Relaxed structures: TiAuAl2

The amount of Zr in TiAuAl2 was varied, by putting it in place of one Ti atom in cells of 48, 32 and 16 atoms. In each cell the atoms and the lattice relaxed.

TiAuAl2 (P4/mmm), relaxed in MS2 (VASP):
{"group": "P4/mmm", "cell": {"a": 4.035, "c": 3.829}, "sites": [["Al", "2e", 0, 0.5, 0.5], ["Au", "1c", 0.5, 0.5, 0], ["Ti", "1a", 0, 0, 0]]}

TiAuAl2 (P4/mmm), relaxed in HISS (our DFT code):
{"group": "P4/mmm", "cell": {"a": 4.034, "c": 3.825}, "sites": [["Al", "2e", 0, 0.5, 0.5], ["Au", "1c", 0.5, 0.5, 0], ["Ti", "1a", 0, 0, 0]]}

TiAuAl2 (P4/mmm), relaxed in HSE06 (our DFT code):
{"group": "P4/mmm", "cell": {"a": 4.046, "c": 3.837}, "sites": [["Al", "2e", 0, 0.5, 0.5], ["Au", "1c", 0.5, 0.5, 0], ["Ti", "1a", 0, 0, 0]]}

Zr substituting for Ti in TiAuAl2 (P4/mmm), 8.33% Zr, relaxed in r2SCAN (our DFT code):
{"group": "I4/mmm", "cell": {"a": 8.124, "c": 23.061}, "sites": [["Al", "16n", 0, 0.2494, 0.2497], ["Al", "16n", 0, 0.2496, 0.4162], ["Al", "16n", 0, 0.2542, 0.0851], ["Au", "8h", 0.2456, 0.2456, 0.5], ["Au", "16m", 0.2493, 0.2493, 0.3328], ["Ti", "2b", 0, 0, 0.5], ["Ti", "4c", 0, 0.5, 0], ["Ti", "4e", 0, 0, 0.1662], ["Ti", "4e", 0, 0, 0.3329], ["Ti", "8g", 0, 0.5, 0.1676], ["Zr", "2a", 0, 0, 0]]}

Zr substituting for Ti in TiAuAl2 (P4/mmm), 8.33% Zr, relaxed in PBEsol (our DFT code):
{"group": "I4/mmm", "cell": {"a": 8.103, "c": 22.918}, "sites": [["Al", "16n", 0, 0.2495, 0.2497], ["Al", "16n", 0, 0.2496, 0.4162], ["Al", "16n", 0, 0.254, 0.0851], ["Au", "8h", 0.2458, 0.2458, 0.5], ["Au", "16m", 0.2493, 0.2493, 0.3328], ["Ti", "2b", 0, 0, 0.5], ["Ti", "4c", 0, 0.5, 0], ["Ti", "4e", 0, 0, 0.1663], ["Ti", "4e", 0, 0, 0.333], ["Ti", "8g", 0, 0.5, 0.1676], ["Zr", "2a", 0, 0, 0]]}

Zr substituting for Ti in TiAuAl2 (P4/mmm), 8.33% Zr, relaxed in HISS (our DFT code):
{"group": "I4/mmm", "cell": {"a": 8.087, "c": 23.054}, "sites": [["Al", "16n", 0, 0.2491, 0.4161], ["Al", "16n", 0, 0.2493, 0.2493], ["Al", "16n", 0, 0.2554, 0.0852], ["Au", "8h", 0.2456, 0.2456, 0.5], ["Au", "16m", 0.2492, 0.2492, 0.3326], ["Ti", "2b", 0, 0, 0.5], ["Ti", "4c", 0, 0.5, 0], ["Ti", "4e", 0, 0, 0.1654], ["Ti", "4e", 0, 0, 0.3328], ["Ti", "8g", 0, 0.5, 0.1675], ["Zr", "2a", 0, 0, 0]]}

Zr substituting for Ti in TiAuAl2 (P4/mmm), 8.33% Zr, relaxed in HSE06 (our DFT code):
{"group": "I4/mmm", "cell": {"a": 8.116, "c": 23.096}, "sites": [["Al", "16n", 0, 0.2494, 0.2496], ["Al", "16n", 0, 0.2495, 0.4162], ["Al", "16n", 0, 0.2546, 0.0851], ["Au", "8h", 0.2456, 0.2456, 0.5], ["Au", "16m", 0.2492, 0.2492, 0.3327], ["Ti", "2b", 0, 0, 0.5], ["Ti", "4c", 0, 0.5, 0], ["Ti", "4e", 0, 0, 0.1658], ["Ti", "4e", 0, 0, 0.333], ["Ti", "8g", 0, 0.5, 0.1675], ["Zr", "2a", 0, 0, 0]]}

Zr substituting for Ti in TiAuAl2 (P4/mmm), 12.5% Zr, relaxed in r2SCAN (our DFT code):
{"group": "I4/mmm", "cell": {"a": 8.135, "c": 15.402}, "sites": [["Al", "16n", 0, 0.2494, 0.3745], ["Al", "16n", 0, 0.254, 0.1271], ["Au", "8f", 0.25, 0.25, 0.25], ["Au", "8h", 0.2456, 0.2456, 0.5], ["Ti", "2b", 0, 0, 0.5], ["Ti", "4c", 0, 0.5, 0], ["Ti", "4d", 0, 0.5, 0.25], ["Ti", "4e", 0, 0, 0.2492], ["Zr", "2a", 0, 0, 0]]}

Zr substituting for Ti in TiAuAl2 (P4/mmm), 12.5% Zr, relaxed in PBEsol (our DFT code):
{"group": "I4/mmm", "cell": {"a": 8.11, "c": 15.317}, "sites": [["Al", "16n", 0, 0.2494, 0.3745], ["Al", "16n", 0, 0.2538, 0.1271], ["Au", "8f", 0.25, 0.25, 0.25], ["Au", "8h", 0.2458, 0.2458, 0.5], ["Ti", "2b", 0, 0, 0.5], ["Ti", "4c", 0, 0.5, 0], ["Ti", "4d", 0, 0.5, 0.25], ["Ti", "4e", 0, 0, 0.2492], ["Zr", "2a", 0, 0, 0]]}

Zr substituting for Ti in TiAuAl2 (P4/mmm), 12.5% Zr, relaxed in HISS (our DFT code):
{"group": "I4/mmm", "cell": {"a": 8.104, "c": 15.373}, "sites": [["Al", "16n", 0, 0.249, 0.3741], ["Al", "16n", 0, 0.255, 0.127], ["Au", "8f", 0.25, 0.25, 0.25], ["Au", "8h", 0.2456, 0.2456, 0.5], ["Ti", "2b", 0, 0, 0.5], ["Ti", "4c", 0, 0.5, 0], ["Ti", "4d", 0, 0.5, 0.25], ["Ti", "4e", 0, 0, 0.2481], ["Zr", "2a", 0, 0, 0]]}

Zr substituting for Ti in TiAuAl2 (P4/mmm), 12.5% Zr, relaxed in HSE06 (our DFT code):
{"group": "I4/mmm", "cell": {"a": 8.13, "c": 15.413}, "sites": [["Al", "16n", 0, 0.2493, 0.3744], ["Al", "16n", 0, 0.2543, 0.127], ["Au", "8f", 0.25, 0.25, 0.25], ["Au", "8h", 0.2456, 0.2456, 0.5], ["Ti", "2b", 0, 0, 0.5], ["Ti", "4c", 0, 0.5, 0], ["Ti", "4d", 0, 0.5, 0.25], ["Ti", "4e", 0, 0, 0.2488], ["Zr", "2a", 0, 0, 0]]}

Zr substituting for Ti in TiAuAl2 (P4/mmm), 25% Zr, relaxed in r2SCAN (our DFT code):
{"group": "I4/mmm", "cell": {"a": 8.177, "c": 7.726}, "sites": [["Al", "16n", 0, 0.2533, 0.2549], ["Au", "8h", 0.247, 0.247, 0.5], ["Ti", "2b", 0, 0, 0.5], ["Ti", "4c", 0, 0.5, 0], ["Zr", "2a", 0, 0, 0]]}

Zr substituting for Ti in TiAuAl2 (P4/mmm), 25% Zr, relaxed in PBEsol (our DFT code):
{"group": "I4/mmm", "cell": {"a": 8.151, "c": 7.678}, "sites": [["Al", "16n", 0, 0.2531, 0.2546], ["Au", "8h", 0.2471, 0.2471, 0.5], ["Ti", "2b", 0, 0, 0.5], ["Ti", "4c", 0, 0.5, 0], ["Zr", "2a", 0, 0, 0]]}

Zr substituting for Ti in TiAuAl2 (P4/mmm), 25% Zr, relaxed in MS2 (VASP):
{"group": "I4/mmm", "cell": {"a": 8.147, "c": 7.71}, "sites": [["Al", "16n", 0, 0.2532, 0.2545], ["Au", "8h", 0.247, 0.247, 0.5], ["Ti", "2b", 0, 0, 0.5], ["Ti", "4c", 0, 0.5, 0], ["Zr", "2a", 0, 0, 0]]}

Zr substituting for Ti in TiAuAl2 (P4/mmm), 25% Zr, relaxed in HISS (our DFT code):
{"group": "I4/mmm", "cell": {"a": 8.146, "c": 7.719}, "sites": [["Al", "16n", 0, 0.2537, 0.2558], ["Au", "8h", 0.2474, 0.2474, 0.5], ["Ti", "2b", 0, 0, 0.5], ["Ti", "4c", 0, 0.5, 0], ["Zr", "2a", 0, 0, 0]]}

Zr substituting for Ti in TiAuAl2 (P4/mmm), 25% Zr, relaxed in HSE06 (our DFT code):
{"group": "I4/mmm", "cell": {"a": 8.172, "c": 7.732}, "sites": [["Al", "16n", 0, 0.2534, 0.2551], ["Au", "8h", 0.2471, 0.2471, 0.5], ["Ti", "2b", 0, 0, 0.5], ["Ti", "4c", 0, 0.5, 0], ["Zr", "2a", 0, 0, 0]]}
